Relaxed structures: KAg2SbS4

In KAg2SbS4, one Ag atom in 8 was replaced by Mn or Cd. All runs used one cell of 32 atoms, in which the atoms and the lattice relaxed.

KAg2SbS4 (I-42m), relaxed in PBE (VASP):
{"group": "I-42m", "cell": {"a": 6.797, "c": 9.2}, "sites": [["Ag", "4d", 0, 0.5, 0.25], ["K", "2a", 0, 0, 0], ["S", "8i", 0.201, 0.201, 0.3484], ["Sb", "2b", 0, 0, 0.5]]}

Mn substituting for Ag in KAg2SbS4 (I-42m), 1 in 8, spin-polarized, relaxed in PBE (VASP):
{"group": "I-4", "cell": {"a": 9.614, "c": 18.343}, "sites": [["Ag", "2a", 0, 0, 0], ["Ag", "2b", 0, 0, 0.5], ["Ag", "2c", 0, 0.5, 0.25], ["Ag", "4e", 0, 0, 0.2666], ["Ag", "4f", 0, 0.5, 0.0011], ["K", "8g", 0.2446, 0.7499, 0.1234], ["Mn", "2d", 0, 0.5, 0.75], ["S", "8g", 0.0435, 0.2502, 0.5484], ["S", "8g", 0.0445, 0.7278, 0.7947], ["S", "8g", 0.0482, 0.7519, 0.297], ["S", "8g", 0.0537, 0.2482, 0.0498], ["Sb", "8g", 0.2431, 0.2523, 0.6261]]}

Cd substituting for Ag in KAg2SbS4 (I-42m), 1 in 8, spin-polarized, relaxed in PBE (VASP):
{"group": "I-4", "cell": {"a": 9.618, "c": 18.616}, "sites": [["Ag", "2a", 0, 0, 0], ["Ag", "2b", 0, 0, 0.5], ["Ag", "2c", 0, 0.5, 0.25], ["Ag", "4e", 0, 0, 0.2593], ["Ag", "4f", 0, 0.5, 0.0002], ["Cd", "2d", 0, 0.5, 0.75], ["K", "8g", 0.2396, 0.7418, 0.121], ["S", "8g", 0.0396, 0.2508, 0.5497], ["S", "8g", 0.0411, 0.7483, 0.8024], ["S", "8g", 0.0507, 0.7508, 0.2963], ["S", "8g", 0.0559, 0.2489, 0.0472], ["Sb", "8g", 0.2435, 0.2495, 0.6241]]}
